Orthorhombic Ba3SrCo2Pd2N2 from first principles

This crystal was derived from Sr2CoPdN (P4/mmm) by replacing 75% of the Sr by Ba in an ordered pattern.

r2SCAN: meta-GGA DFT (our DFT code), gave the structure
PBEsol: plane-wave DFT (our DFT code), relaxed for itself
SevenNet-0: machine-learned potential, relaxed for itself
LDA: plane-wave DFT (VASP), at the r2SCAN geometry

Computing times, on virtual CPUs of a shared AMD EPYC server
Method | k-points | One run
r2SCAN (our DFT code) | 7×7×7 | 2 min on 1 CPU
PBEsol (our DFT code) | 7×7×7 | 2 min on 1 CPU
LDA (VASP) | 7×7×7 | not given
SevenNet-0 | n/a | under 1 s on 1 CPU
One run is the wall time to compute the 10-atom cell from scratch, at fixed geometry with those k-points, plus any analysis of its bands, orbitals and charges, which differs between methods.

A machine-learned potential finds that this structure, once disturbed, distorts and gains at least 6 meV per atom. The properties listed below are for a state with no moment on Co. Bulk Ba3SrCo2Pd2N2 was computed without spin, since parallel spins gain little or nothing in it. At its relaxed geometry under PBEsol, an antiparallel start keeps its moments and ends about 15 meV per magnetic atom lower, which may be the k-mesh's error, so whether it is magnetic is left open. The density of states is a broadened average over interpolated bands, and can be 20% or more from the value at the Fermi level itself.

The crystal is orthorhombic, Fmmm (No. 69), with a = 6.982 Å, b = 11.163 Å, c = 11.403 Å. Its sites are N 8h (0, 0.2556, 0); Co 8e (1/4, 1/4, 0); Ba 8c (0, 1/4, 1/4), 4a (0, 0, 0); Sr 4b (0, 0, 1/2); Pd 8d (1/4, 0, 1/4).

Property | Method and value
Formation energy (eV/atom) | r2SCAN gives −0.455, PBEsol gives −0.464, SevenNet-0 gives −0.440
Volume per atom (Å³) | r2SCAN gives 22.22, PBEsol gives 21.40, SevenNet-0 gives 23.16
Bulk modulus (GPa) | PBEsol gives 71, SevenNet-0 gives 59
Density of states within 0.4 eV of E_F (states/eV per atom) | r2SCAN gives 0.44, PBEsol gives 0.49, LDA gives 0.50
Shear modulus (GPa) | PBEsol gives 32, SevenNet-0 gives 21
Debye temperature from elasticity (K) | PBEsol gives 261, SevenNet-0 gives 216

It has no band gap in r2SCAN.

At 0 K, r2SCAN finds it unstable, with imaginary vibration at the zone centre (down to 40i cm⁻¹).